Crystal record: In2Ga2Sb3P (Cmm2)

In2Ga2Sb3P was built from InSb (F-43m) by replacing 25% of the Sb by P in an ordered pattern, then making a 1 + 1 superlattice of In and Ga (001) planes (on the ordered crystal's own axes).

How was it computed?
Our DFT code relaxed the cell in r2SCAN, with our DFT code's soft PAW datasets, plane waves to 500 eV, Gaussian smearing of 0.1 eV. That geometry also served for r2SCAN+SOC (our DFT code). A copy was also relaxed with LDA (our DFT code) and the machine-learned potential PET-OMAD-S.

Computing times, on virtual CPUs of a shared Intel Xeon (Granite Rapids) server
Method | k-points | One run
r2SCAN (our DFT code) | 7×7×7 | 3.7 min on 2 CPUs
r2SCAN (VASP) | 7×7×7 | not given
LDA (our DFT code) | 7×7×7 | 3.9 min on 1 CPU
r2SCAN+SOC (our DFT code) | 7×7×7 | 12 min on 2 CPUs
PET-OMAD-S | n/a | under 1 s on 1 CPU
One run is the wall time to compute the 8-atom cell from scratch, at fixed geometry with those k-points, plus any analysis of its bands, orbitals and charges, which differs between methods.

The density of states is a broadened average over interpolated bands, and can be 20% or more from the value at the Fermi level itself. The formation energy's elemental references include orthorhombic P.

Where are the atoms?
Orthorhombic, Cmm2 (No. 35), with a = 8.684 Å, b = 8.749 Å, c = 6.212 Å
Ga 4d (0.236, 0, 0.988)
In 4e (0, 0.237, 0.514)
P 2a (0, 0, 0.769)
Sb 4c (1/4, 1/4, 0.231), 2b (0, 1/2, 0.766)

What does the calculation predict?
Property | r2SCAN | LDA | r2SCAN+SOC | PET-OMAD-S
Band gap (eV) | 0.02 | 0.00 | 0.00 | n/a
Formation energy (eV/atom) | −0.228 | −0.101 | n/a | −0.103
Volume per atom (Å³) | 29.49 | 28.23 | n/a | 29.06
Bulk modulus (GPa) | n/a | n/a | n/a | 50
Density of states within 0.4 eV of E_F (states/eV per atom) | n/a | 0.05 | 0.03 | n/a

The r2SCAN gap is so narrow that the bands may be crossed or inverted.

What is known of its stability?
At 0 K, PET-OMAD-S finds no imaginary vibration in a supercell of 64 atoms.